Relaxed structures: In5Al3P8

One point defect at a time was put into In5Al3P8: In vacancy (site 3 of 5); Cu interstitial. The perfect cell has 32 atoms. Its lattice was held, and the atoms relaxed.

In5Al3P8 (Cm), relaxed in r2SCAN+rVV10:
{"group": "Cm", "cell": {"a": 27.484, "b": 4.036, "c": 6.992, "beta": 104.73}, "sites": [["Al", "2a", 0.1241, 0, 0.4595], ["Al", "2a", 0.3755, 0.5, 0.2123], ["Al", "2a", 0.4999, 0.5, 0.6614], ["In", "2a", 0.0004, 0.5, 0.1735], ["In", "2a", 0.1221, 0.5, 0.951], ["In", "2a", 0.2485, 0.5, 0.4165], ["In", "2a", 0.2526, 0, 0.9187], ["In", "2a", 0.3783, 0, 0.709], ["P", "2a", 0.0892, 0, 0.737], ["P", "2a", 0.0964, 0.5, 0.2781], ["P", "2a", 0.2136, 0, 0.5507], ["P", "2a", 0.2174, 0.5, 0.0478], ["P", "2a", 0.3442, 0.5, 0.4983], ["P", "2a", 0.3486, 0, 0.028], ["P", "2a", 0.465, 0.5, 0.3138], ["P", "2a", 0.4742, 0, 0.7944]]}

A neutral In vacancy (site 3 of 5) in In5Al3P8 (Cm), 32-atom cell, spin-polarized, relaxed in r2SCAN:
31
Lattice="0 -8.0951 0 -1.7874 4.0476 6.778 -11.996 2.0238 -6.7923" pbc="T T T"
P -11.725 -4.048 -5.378
P -11.629 -0.003 -5.371
In -9.135 0.001 -4.758
Al -12.583 -2.001 -4.456
Al -12.582 1.998 -4.46
P -8.642 -5.933 -3.45
P -8.634 -2.151 -3.439
In -6.184 -6.051 -2.85
In -6.172 -2.041 -2.846
P -12.256 -2.035 -2.111
P -12.259 2.033 -2.114
Al -9.96 -2.068 -1.471
Al -9.961 2.065 -1.477
In -13.436 -0.001 -1.16
P -9.484 0 -0.361
P -5.896 -2.035 -0.335
P -5.896 2.034 -0.34
P -9.557 4.045 -0.167
In -3.448 -6.064 0.325
In -3.448 -2.032 0.334
In -7.118 0.001 0.517
In -7.104 -4.049 0.562
P -2.918 -4.051 1.794
P -2.915 0.003 1.777
P -6.682 -0.002 3.028
P -6.715 4.051 3.066
Al -4.394 -4.046 3.671
Al -4.375 -0.001 3.662
P -3.921 -2.023 4.899
P -3.948 2.023 4.894
In -1.494 2.023 5.63

A neutral In vacancy (site 3 of 5) in In5Al3P8 (Cm), 32-atom cell, spin-polarized, relaxed in PBEsol:
31
Lattice="0 -8.0678 0 -1.7821 4.0339 6.755 -11.9426 2.017 -6.7644" pbc="T T T"
P -11.595 -0.004 -5.352
P -11.506 -4.037 -5.298
In -9.118 0.004 -4.738
Al -12.501 2.028 -4.453
Al -12.501 -2.034 -4.448
P -8.635 -5.885 -3.466
P -8.616 -2.156 -3.44
In -6.184 -6.024 -2.853
In -6.159 -2.035 -2.842
P -12.222 -2.019 -2.096
P -12.225 2.013 -2.099
Al -9.934 -2.066 -1.461
Al -9.932 2.06 -1.472
In -13.375 -0.003 -1.082
P -9.455 -0.002 -0.351
P -5.881 2.03 -0.351
P -5.87 -2.03 -0.339
P -9.525 4.029 -0.154
In -3.439 -6.043 0.318
In -3.424 -2.027 0.338
In -7.095 0 0.507
In -7.083 -4.034 0.561
P -2.9 -4.046 1.783
P -2.898 0.009 1.762
P -6.66 -0.002 3.011
P -6.699 4.043 3.057
Al -4.349 -0.005 3.65
Al -4.371 -4.03 3.659
P -3.897 -2.017 4.893
P -3.935 2.015 4.88
In -1.484 2.015 5.611

A neutral In vacancy (site 3 of 5) in In5Al3P8 (Cm), 32-atom cell, spin-polarized, relaxed in r2SCAN+rVV10:
31
Lattice="0 -8.0713 0 -1.7833 4.0356 6.761 -11.9589 2.0178 -6.7728" pbc="T T T"
P -11.656 -4.036 -5.355
P -11.593 -0.003 -5.357
In -9.107 0.001 -4.742
Al -12.538 -1.999 -4.444
Al -12.535 1.996 -4.448
P -8.624 -5.896 -3.454
P -8.614 -2.164 -3.442
In -6.175 -6.03 -2.847
In -6.161 -2.038 -2.842
P -12.218 -2.029 -2.104
P -12.222 2.027 -2.106
Al -9.929 -2.061 -1.465
Al -9.93 2.059 -1.471
In -13.391 -0.002 -1.147
P -5.88 -2.027 -0.335
P -9.472 0 -0.338
P -5.883 2.027 -0.341
P -9.529 4.033 -0.163
In -3.441 -6.046 0.323
In -3.437 -2.025 0.335
In -7.107 0.001 0.518
In -7.085 -4.036 0.562
P -2.908 -4.042 1.79
P -2.902 0.006 1.772
P -6.658 -0.003 3.021
P -6.699 4.04 3.061
Al -4.381 -4.033 3.663
Al -4.357 -0.002 3.654
P -3.907 -2.017 4.89
P -3.938 2.017 4.884
In -1.49 2.017 5.615

A neutral Cu interstitial in In5Al3P8 (Cm), 32-atom cell, relaxed in r2SCAN:
33
Lattice="0 -8.0951 0 -1.7874 4.0476 6.778 -11.996 2.0238 -6.7923" pbc="T T T"
P -11.596 -3.997 -5.391
P -11.585 0.047 -5.369
In -9.122 -3.999 -4.799
In -9.111 0.051 -4.787
Al -12.53 -1.977 -4.479
Al -12.52 2.075 -4.473
P -8.55 -1.979 -3.364
P -8.586 2.078 -3.365
In -6.083 -6.021 -2.851
In -6.087 -1.978 -2.747
P -12.208 -1.976 -2.123
P -12.211 2.072 -2.115
Al -9.938 -1.975 -1.436
Al -9.941 2.073 -1.43
In -13.448 0.047 -1.187
In -13.421 4.097 -1.158
P -5.796 -1.975 -0.274
P -5.826 2.073 -0.312
P -9.523 0.047 -0.186
P -9.523 4.098 -0.183
In -3.337 -6.023 0.314
In -3.328 -1.972 0.372
In -7.079 -3.961 0.524
In -7.08 0.012 0.523
P -2.846 -4.013 1.789
P -2.839 0.064 1.792
Cu -5.838 2.073 2.06
P -6.596 0.072 3.056
P -6.602 4.072 3.057
Al -4.306 -4.039 3.659
Al -4.3 0.087 3.661
P -3.887 -1.977 4.849
P -3.872 2.073 4.922

A neutral Cu interstitial in In5Al3P8 (Cm), 32-atom cell, relaxed in PBEsol:
33
Lattice="0 -8.0678 0 -1.7821 4.0339 6.755 -11.9426 2.017 -6.7644" pbc="T T T"
P -11.545 -3.983 -5.38
P -11.532 0.047 -5.354
In -9.084 -3.986 -4.778
In -9.071 0.051 -4.764
Al -12.469 -1.971 -4.463
Al -12.459 2.068 -4.457
P -8.514 -1.973 -3.351
P -8.544 2.072 -3.349
In -6.053 -6.001 -2.831
In -6.062 -1.972 -2.739
P -12.16 -1.968 -2.11
P -12.162 2.064 -2.102
Al -9.893 -1.968 -1.422
Al -9.896 2.066 -1.415
In -13.398 0.046 -1.187
In -13.364 4.083 -1.154
P -5.772 -1.968 -0.271
P -5.805 2.066 -0.301
P -9.484 0.047 -0.174
P -9.485 4.084 -0.171
In -3.321 -6.003 0.309
In -3.317 -1.965 0.374
In -7.052 -3.95 0.529
In -7.051 0.014 0.528
P -2.836 -4.001 1.777
P -2.828 0.067 1.78
Cu -5.751 2.066 2.075
P -6.581 0.071 3.046
P -6.587 4.058 3.047
Al -4.293 -4.032 3.643
Al -4.287 0.093 3.645
P -3.882 -1.971 4.825
P -3.861 2.066 4.911

A neutral Cu interstitial in In5Al3P8 (Cm), 32-atom cell, relaxed in r2SCAN+rVV10:
33
Lattice="0 -8.0713 0 -1.7833 4.0356 6.761 -11.9589 2.0178 -6.7728" pbc="T T T"
P -11.56 -3.985 -5.378
P -11.549 0.046 -5.354
In -9.093 -3.986 -4.786
In -9.082 0.05 -4.774
Al -12.491 -1.971 -4.467
Al -12.481 2.069 -4.46
P -8.522 -1.973 -3.353
P -8.56 2.072 -3.354
In -6.069 -6.003 -2.845
In -6.067 -1.973 -2.739
P -12.171 -1.97 -2.115
P -12.175 2.066 -2.107
Al -9.906 -1.97 -1.429
Al -9.911 2.067 -1.421
In -13.408 0.046 -1.183
In -13.382 4.085 -1.153
P -5.777 -1.969 -0.271
P -5.808 2.067 -0.315
P -9.494 0.047 -0.182
P -9.494 4.086 -0.178
In -3.327 -6.005 0.31
In -3.317 -1.966 0.374
In -7.058 -3.95 0.525
In -7.059 0.013 0.524
P -2.839 -4.002 1.785
P -2.832 0.066 1.787
Cu -5.811 2.067 2.056
P -6.58 0.068 3.05
P -6.586 4.063 3.052
Al -4.295 -4.028 3.651
Al -4.29 0.087 3.653
P -3.877 -1.972 4.835
P -3.864 2.067 4.912
